Computed properties of Cd2Sn2Se3Te (Amm2)

Cd2Sn2Se3Te was built from Pb2Sn2S3Te (Amm2; itself made from PbS by substitution) by replacing S by Se, then replacing Pb by Cd.

r2SCAN+rVV10: meta-GGA DFT (our DFT code), gave the structure
HSE06: hybrid DFT (our DFT code), at the r2SCAN+rVV10 geometry
rVV10: plane-wave DFT (our DFT code), relaxed for itself

Computing times, on virtual CPUs of a shared AMD EPYC server
Method | k-points | One run
r2SCAN+rVV10 (our DFT code) | 4×9×9 | 78 s on 2 CPUs
r2SCAN+rVV10 (VASP) | 4×9×9 | not given
rVV10 (our DFT code) | 4×9×9 | 1.8 min on 1 CPU
HISS+SOC (our DFT code) | 2×5×5 | 3.1 min on 8 CPUs
HSE06 (our DFT code) | 4×9×9 | 71 s on 12 CPUs
One run is the wall time to compute the 8-atom cell from scratch, at fixed geometry with those k-points, plus any analysis of its bands, orbitals and charges, which differs between methods.

A machine-learned potential finds that this structure, once disturbed, distorts and gains at least 93 meV per atom. HSE06 tends to make a metal's bands too wide and its moments too large, so a GGA is often nearer to measurement. The density of states is a broadened average over interpolated bands, and can be 20% or more from the value at the Fermi level itself.

The crystal is orthorhombic (Amm2). Its primitive cell in extended XYZ format, in Å:
8
Lattice="8.4638 0 0 0 2.056 6.1022 0 -2.056 6.1022" pbc="T T T"
Se 4.232 0 4.418
Se 6.303 0 7.711
Se 2.161 0 7.711
Sn 6.226 0 10.454
Sn 2.238 0 10.454
Te 0 0 4.654
Cd 4.232 0 1.684
Cd 0 0 1.731

Formation energy (eV/atom): r2SCAN+rVV10 gives −0.368, rVV10 gives −0.308
Volume per atom (Å³): r2SCAN+rVV10 gives 26.55, rVV10 gives 28.22
Density of states at E_F (states/eV per atom): r2SCAN+rVV10 gives 0.21, HSE06 gives 0.14, rVV10 gives 0.29

It has no band gap in r2SCAN+rVV10. It has none in HSE06 either.